Relaxed structures: BeO

The amount of Pt in BeO was varied, by putting it in place of one Be atom in cells of 64, 32 and 16 atoms. In each cell the atoms and the lattice relaxed.

BeO (P42/mnm), relaxed in B3LYP:
{"group": "P4_2/mnm", "cell": {"a": 4.625, "c": 2.686}, "sites": [["Be", "4f", 0.1735, 0.1735, 0], ["O", "4g", 0.1884, 0.8116, 0]]}

Pt substituting for Be in BeO (P42/mnm), 3.12% Pt, spin-polarized, relaxed in PBEsol:
{"group": "Fmm2", "cell": {"a": 10.81, "b": 13.102, "c": 13.317}, "sites": [["Be", "4a", 0, 0, 0.1035], ["Be", "4a", 0, 0, 0.4128], ["Be", "4a", 0, 0, 0.5811], ["Be", "8b", 0.25, 0.25, 0.1642], ["Be", "8b", 0.25, 0.25, 0.3371], ["Be", "8c", 0, 0.2473, 0.8366], ["Be", "8c", 0, 0.2492, 0.6627], ["Be", "8d", 0.2466, 0, 0.4105], ["Be", "8d", 0.2482, 0, 0.0841], ["Be", "16e", 0.1251, 0.0874, 0.2522], ["Be", "16e", 0.1253, 0.1621, 0.4989], ["Be", "16e", 0.1264, 0.1667, 0.0058], ["Be", "16e", 0.1291, 0.0879, 0.7401], ["O", "8c", 0, 0.0944, 0.497], ["O", "8c", 0, 0.1059, 0.0335], ["O", "8c", 0, 0.1539, 0.7474], ["O", "8c", 0, 0.1575, 0.2505], ["O", "8d", 0.1214, 0, 0.3451], ["O", "8d", 0.1245, 0, 0.6471], ["O", "8d", 0.1296, 0, 0.1614], ["O", "8d", 0.1495, 0, 0.8239], ["O", "16e", 0.1244, 0.2482, 0.907], ["O", "16e", 0.1271, 0.244, 0.595], ["O", "16e", 0.2477, 0.1577, 0.2489], ["O", "16e", 0.2479, 0.094, 0.9981], ["Pt", "4a", 0, 0, 0.9164]]}

Pt substituting for Be in BeO (P42/mnm), 3.12% Pt, spin-polarized, relaxed in r2SCAN:
{"group": "Fmm2", "cell": {"a": 10.803, "b": 13.095, "c": 13.311}, "sites": [["Be", "4a", 0, 0, 0.1034], ["Be", "4a", 0, 0, 0.4128], ["Be", "4a", 0, 0, 0.5811], ["Be", "8b", 0.25, 0.25, 0.1644], ["Be", "8b", 0.25, 0.25, 0.3372], ["Be", "8c", 0, 0.2475, 0.8368], ["Be", "8c", 0, 0.2487, 0.663], ["Be", "8d", 0.2458, 0, 0.41], ["Be", "8d", 0.2483, 0, 0.084], ["Be", "16e", 0.125, 0.0874, 0.252], ["Be", "16e", 0.1253, 0.162, 0.4989], ["Be", "16e", 0.1263, 0.1669, 0.0063], ["Be", "16e", 0.1296, 0.0877, 0.7402], ["O", "8c", 0, 0.0945, 0.4971], ["O", "8c", 0, 0.1059, 0.0331], ["O", "8c", 0, 0.1535, 0.7478], ["O", "8c", 0, 0.1576, 0.2505], ["O", "8d", 0.121, 0, 0.3451], ["O", "8d", 0.1246, 0, 0.6468], ["O", "8d", 0.1294, 0, 0.1613], ["O", "8d", 0.1505, 0, 0.8235], ["O", "16e", 0.1244, 0.2482, 0.9071], ["O", "16e", 0.1271, 0.2438, 0.5952], ["O", "16e", 0.2475, 0.1577, 0.2488], ["O", "16e", 0.2478, 0.094, 0.998], ["Pt", "4a", 0, 0, 0.9156]]}

Pt substituting for Be in BeO (P42/mnm), 3.12% Pt, spin-polarized, relaxed in B3LYP:
{"group": "Fmm2", "cell": {"a": 10.826, "b": 13.161, "c": 13.37}, "sites": [["Be", "4a", 0, 0, 0.1032], ["Be", "4a", 0, 0, 0.4127], ["Be", "4a", 0, 0, 0.5814], ["Be", "8b", 0.25, 0.25, 0.1643], ["Be", "8b", 0.25, 0.25, 0.3374], ["Be", "8c", 0, 0.2478, 0.8371], ["Be", "8c", 0, 0.2484, 0.6631], ["Be", "8d", 0.2451, 0, 0.4095], ["Be", "8d", 0.2486, 0, 0.084], ["Be", "16e", 0.1248, 0.0876, 0.2518], ["Be", "16e", 0.1253, 0.1619, 0.4991], ["Be", "16e", 0.1263, 0.1669, 0.0067], ["Be", "16e", 0.13, 0.0877, 0.7405], ["O", "8c", 0, 0.0943, 0.4972], ["O", "8c", 0, 0.1058, 0.0321], ["O", "8c", 0, 0.1537, 0.7479], ["O", "8c", 0, 0.1578, 0.2505], ["O", "8d", 0.1207, 0, 0.3449], ["O", "8d", 0.1247, 0, 0.6471], ["O", "8d", 0.129, 0, 0.1613], ["O", "8d", 0.151, 0, 0.8233], ["O", "16e", 0.1244, 0.2484, 0.9073], ["O", "16e", 0.127, 0.244, 0.5951], ["O", "16e", 0.2474, 0.1579, 0.2487], ["O", "16e", 0.2479, 0.0938, 0.9981], ["Pt", "4a", 0, 0, 0.9149]]}

Pt substituting for Be in BeO (P42/mnm), 3.12% Pt, spin-polarized, relaxed in HSE06:
{"group": "Fmm2", "cell": {"a": 10.781, "b": 13.076, "c": 13.286}, "sites": [["Be", "4a", 0, 0, 0.1033], ["Be", "4a", 0, 0, 0.4128], ["Be", "4a", 0, 0, 0.5811], ["Be", "8b", 0.25, 0.25, 0.1644], ["Be", "8b", 0.25, 0.25, 0.3372], ["Be", "8c", 0, 0.2476, 0.8367], ["Be", "8c", 0, 0.2487, 0.663], ["Be", "8d", 0.2457, 0, 0.4099], ["Be", "8d", 0.2483, 0, 0.0839], ["Be", "16e", 0.125, 0.0874, 0.252], ["Be", "16e", 0.1254, 0.162, 0.499], ["Be", "16e", 0.1263, 0.1671, 0.0065], ["Be", "16e", 0.1297, 0.0876, 0.7402], ["O", "8c", 0, 0.0944, 0.4971], ["O", "8c", 0, 0.1058, 0.0325], ["O", "8c", 0, 0.1536, 0.7479], ["O", "8c", 0, 0.1577, 0.2505], ["O", "8d", 0.1209, 0, 0.345], ["O", "8d", 0.1247, 0, 0.647], ["O", "8d", 0.1293, 0, 0.1613], ["O", "8d", 0.1501, 0, 0.8237], ["O", "16e", 0.1244, 0.2483, 0.9072], ["O", "16e", 0.1271, 0.2438, 0.5951], ["O", "16e", 0.2475, 0.1578, 0.2489], ["O", "16e", 0.2477, 0.0939, 0.998], ["Pt", "4a", 0, 0, 0.9157]]}

Pt substituting for Be in BeO (P42/mnm), 6.25% Pt, spin-polarized, relaxed in PBEsol:
{"group": "Imm2", "cell": {"a": 6.58, "b": 10.894, "c": 6.807}, "sites": [["Be", "2a", 0, 0, 0.1928], ["Be", "2b", 0, 0.5, 0.1757], ["Be", "2b", 0, 0.5, 0.8269], ["Be", "4d", 0, 0.2512, 0.8232], ["Be", "4d", 0, 0.2516, 0.1695], ["Be", "8e", 0.1698, 0.3736, 0.5106], ["Be", "8e", 0.1762, 0.1297, 0.4842], ["O", "4c", 0.1894, 0.5, 0.9971], ["O", "4c", 0.2102, 0, 0.0566], ["O", "4d", 0, 0.1288, 0.3054], ["O", "4d", 0, 0.1499, 0.6491], ["O", "4d", 0, 0.3747, 0.6938], ["O", "4d", 0, 0.3761, 0.3162], ["O", "8e", 0.1844, 0.2476, 0.9942], ["Pt", "2a", 0, 0, 0.8271]]}

Pt substituting for Be in BeO (P42/mnm), 6.25% Pt, spin-polarized, relaxed in r2SCAN:
{"group": "Imm2", "cell": {"a": 6.578, "b": 10.895, "c": 6.807}, "sites": [["Be", "2a", 0, 0, 0.8069], ["Be", "2b", 0, 0.5, 0.172], ["Be", "2b", 0, 0.5, 0.8239], ["Be", "4d", 0, 0.2515, 0.8307], ["Be", "4d", 0, 0.2519, 0.1775], ["Be", "8e", 0.1697, 0.3739, 0.4883], ["Be", "8e", 0.1758, 0.1303, 0.5157], ["O", "4c", 0.19, 0.5, 0.0023], ["O", "4c", 0.2097, 0, 0.9441], ["O", "4d", 0, 0.1288, 0.695], ["O", "4d", 0, 0.1509, 0.3515], ["O", "4d", 0, 0.3751, 0.3057], ["O", "4d", 0, 0.3761, 0.6838], ["O", "8e", 0.1844, 0.2473, 0.0063], ["Pt", "2a", 0, 0, 0.1746]]}

Pt substituting for Be in BeO (P42/mnm), 6.25% Pt, spin-polarized, relaxed in B3LYP:
{"group": "Imm2", "cell": {"a": 6.616, "b": 10.926, "c": 6.836}, "sites": [["Be", "2a", 0, 0, 0.1932], ["Be", "2b", 0, 0.5, 0.1767], ["Be", "2b", 0, 0.5, 0.8285], ["Be", "4d", 0, 0.2514, 0.1696], ["Be", "4d", 0, 0.2526, 0.8218], ["Be", "8e", 0.1698, 0.3741, 0.5124], ["Be", "8e", 0.1758, 0.1308, 0.4847], ["O", "4c", 0.1898, 0.5, 0.998], ["O", "4c", 0.2093, 0, 0.0542], ["O", "4d", 0, 0.1286, 0.3053], ["O", "4d", 0, 0.1513, 0.648], ["O", "4d", 0, 0.3755, 0.6941], ["O", "4d", 0, 0.3761, 0.3164], ["O", "8e", 0.184, 0.2472, 0.9936], ["Pt", "2a", 0, 0, 0.8239]]}

Pt substituting for Be in BeO (P42/mnm), 6.25% Pt, spin-polarized, relaxed in HSE06:
{"group": "Imm2", "cell": {"a": 6.569, "b": 10.873, "c": 6.792}, "sites": [["Be", "2a", 0, 0, 0.1929], ["Be", "2b", 0, 0.5, 0.176], ["Be", "2b", 0, 0.5, 0.8282], ["Be", "4d", 0, 0.2515, 0.1692], ["Be", "4d", 0, 0.2521, 0.8223], ["Be", "8e", 0.1695, 0.374, 0.5119], ["Be", "8e", 0.1757, 0.1304, 0.4844], ["O", "4c", 0.1899, 0.5, 0.998], ["O", "4c", 0.2094, 0, 0.0547], ["O", "4d", 0, 0.1287, 0.3052], ["O", "4d", 0, 0.1505, 0.6487], ["O", "4d", 0, 0.3752, 0.6943], ["O", "4d", 0, 0.3761, 0.3164], ["O", "8e", 0.1842, 0.2472, 0.9937], ["Pt", "2a", 0, 0, 0.8254]]}

Pt substituting for Be in BeO (P42/mnm), 12.5% Pt, spin-polarized, relaxed in PBEsol:
16
Lattice="-0.1547 -4.9889 -2.7262 -4.779 -0.1629 -2.7262 4.779 0.1629 -2.7262" pbc="T T T"
Pt -3.83 -4.622 -5.447
O -0.945 -3.968 -5.447
Be 0.75 -3.954 -5.447
O 3.569 -4.036 -5.447
O 0.564 -1.359 -5.447
O 1.537 -3.186 -4.192
Be -1.609 -3.343 -4.054
Be 3.17 -3.18 -4.113
Be -3.298 -1.74 -4.097
Be 1.481 -1.577 -4.071
O 3.194 -1.404 -4.132
O -3.242 -3.349 -3.976
O -1.585 -1.567 -4.035
O 0.848 -0.877 -2.721
Be -0.855 -0.834 -2.721
Be 3.748 -0.796 -2.721
